Relaxed structures: Zr6Al2P

One point defect at a time was put into Zr6Al2P: Zr vacancy (11-fold site); Zr interstitial. The perfect cell has 27 atoms. Its lattice was held, and the atoms relaxed.

Zr6Al2P (P-62m), relaxed in r2SCAN+D3(BJ):
{"group": "P-62m", "cell": {"a": 7.551, "c": 3.675}, "sites": [["Al", "2c", "1/3", "2/3", 0], ["P", "1b", 0, 0, 0.5], ["Zr", "3f", 0, 0.7451, 0], ["Zr", "3g", 0, 0.395, 0.5]]}

A neutral Zr vacancy (11-fold site) in Zr6Al2P (P-62m), 27-atom cell, relaxed in r2SCAN:
26
Lattice="-7.5871 0 -3.6974 3.7935 6.5706 -3.6974 3.7935 -6.5706 -3.6974" pbc="T T T"
P 0.12 -0.207 -9.257
Zr -1.478 -2.654 -9.246
Zr 3.038 -0.047 -9.246
Zr -2.825 4.894 -7.554
Zr -1.862 0.047 -7.474
Zr 0.891 1.636 -7.474
Al -0.003 -4.393 -7.357
Al 3.806 -2.194 -7.357
Zr 1.011 -1.751 -7.373
Zr -2.877 -4.889 -7.275
Zr 5.673 0.047 -7.275
Al -3.736 -2.183 -7.11
Al 3.758 2.144 -7.11
P 0.023 -0.039 -5.553
Zr -4.59 0.228 -5.629
Zr -1.517 2.627 -5.6
Zr 2.098 4.089 -5.629
Zr 2.264 -3.922 -5.488
Zr -1.298 -2.614 -5.455
Zr 2.913 -0.182 -5.455
Al -3.837 -2.189 -4.032
Al 3.814 2.228 -4.032
Zr -1.929 0.049 -3.746
Zr 0.922 1.695 -3.746
Zr 0.971 -1.682 -3.533
P -0.067 0.115 -1.829

A neutral Zr vacancy (11-fold site) in Zr6Al2P (P-62m), 27-atom cell, relaxed in PBEsol:
26
Lattice="-7.4917 0 -3.6786 3.7458 6.488 -3.6786 3.7458 -6.488 -3.6786" pbc="T T T"
Zr -1.443 -2.616 -9.194
P 0.134 -0.232 -9.209
Zr 2.987 -0.059 -9.194
Zr -2.789 4.831 -7.529
Zr -1.832 0.049 -7.444
Zr 0.873 1.611 -7.444
Al -0.013 -4.347 -7.309
Al 3.771 -2.163 -7.309
Zr 1.004 -1.738 -7.324
Zr -2.854 -4.834 -7.227
Zr 5.614 0.055 -7.227
Al -3.69 -2.146 -7.086
Al 3.703 2.122 -7.086
Zr -4.558 0.23 -5.595
Zr -1.49 2.58 -5.571
Zr 2.08 4.062 -5.595
Zr 2.246 -3.89 -5.454
P 0.021 -0.036 -5.533
Zr -1.275 -2.564 -5.436
Zr 2.858 -0.178 -5.436
Al -3.782 -2.159 -4.005
Al 3.761 2.196 -4.005
Zr -1.904 0.047 -3.73
Zr 0.911 1.672 -3.73
Zr 0.949 -1.643 -3.532
P -0.068 0.117 -1.82

A neutral Zr vacancy (11-fold site) in Zr6Al2P (P-62m), 27-atom cell, relaxed in r2SCAN+D3(BJ):
26
Lattice="-7.5506 0 -3.6755 3.7753 6.539 -3.6755 3.7753 -6.539 -3.6755" pbc="T T T"
Zr -1.47 -2.644 -9.191
P 0.121 -0.209 -9.203
Zr 3.025 -0.049 -9.191
Zr -2.811 4.868 -7.514
Zr -1.856 0.048 -7.432
Zr 0.886 1.631 -7.432
Al -0.003 -4.373 -7.31
Al 3.788 -2.184 -7.31
Zr 1.009 -1.748 -7.33
Zr -2.864 -4.86 -7.228
Zr 5.641 0.05 -7.228
Al -3.716 -2.172 -7.056
Al 3.739 2.132 -7.056
Zr -4.569 0.236 -5.599
Zr -1.51 2.616 -5.57
Zr 2.08 4.074 -5.599
Zr 2.252 -3.901 -5.451
P 0.024 -0.042 -5.519
Zr -1.286 -2.605 -5.418
Zr 2.899 -0.189 -5.418
Al -3.823 -2.183 -4.027
Al 3.802 2.219 -4.027
Zr -1.925 0.048 -3.727
Zr 0.921 1.691 -3.727
Zr 0.971 -1.682 -3.501
P -0.07 0.121 -1.819

A neutral Zr interstitial in Zr6Al2P (P-62m), 27-atom cell, relaxed in r2SCAN:
{"group": "R3", "cell": {"a": 13.141, "c": 11.092}, "sites": [["Al", "3a", 0, 0, 0.0615], ["Al", "3a", 0, 0, 0.3299], ["Al", "3a", 0, 0, 0.5674], ["Al", "9b", 0, 0.3322, 0.0121], ["P", "9b", 0.0026, 0.6687, 0.8452], ["Zr", "3a", 0, 0, 0.8118], ["Zr", "9b", 0.0759, 0.2138, 0.1859], ["Zr", "9b", 0.0794, 0.2246, 0.5065], ["Zr", "9b", 0.0796, 0.2273, 0.8451], ["Zr", "9b", 0.1693, 0.7473, 0.0173], ["Zr", "9b", 0.1721, 0.743, 0.3441], ["Zr", "9b", 0.1727, 0.7438, 0.6748]]}

A neutral Zr interstitial in Zr6Al2P (P-62m), 27-atom cell, relaxed in PBEsol:
{"group": "R3", "cell": {"a": 12.976, "c": 11.036}, "sites": [["Al", "3a", 0, 0, 0.2311], ["Al", "3a", 0, 0, 0.7272], ["Al", "3a", 0, 0, 0.9928], ["Al", "9b", 0.0015, 0.3341, 0.3429], ["P", "9b", 0.0028, 0.669, 0.5093], ["Zr", "3a", 0, 0, 0.4772], ["Zr", "9b", 0.0782, 0.2159, 0.8502], ["Zr", "9b", 0.0813, 0.2286, 0.5098], ["Zr", "9b", 0.0818, 0.2269, 0.1698], ["Zr", "9b", 0.1691, 0.7467, 0.6817], ["Zr", "9b", 0.1721, 0.7414, 0.0077], ["Zr", "9b", 0.1724, 0.7429, 0.339]]}

A neutral Zr interstitial in Zr6Al2P (P-62m), 27-atom cell, relaxed in r2SCAN+D3(BJ):
{"group": "R3", "cell": {"a": 13.078, "c": 11.026}, "sites": [["Al", "3a", 0, 0, 0.0619], ["Al", "3a", 0, 0, 0.3294], ["Al", "3a", 0, 0, 0.567], ["Al", "9b", 0.0012, 0.3345, 0.6787], ["P", "9b", 0.0027, 0.6689, 0.8452], ["Zr", "3a", 0, 0, 0.812], ["Zr", "9b", 0.076, 0.214, 0.1859], ["Zr", "9b", 0.0794, 0.2246, 0.5065], ["Zr", "9b", 0.0795, 0.2271, 0.8451], ["Zr", "9b", 0.1697, 0.7474, 0.0174], ["Zr", "9b", 0.1724, 0.7431, 0.344], ["Zr", "9b", 0.1732, 0.744, 0.6749]]}
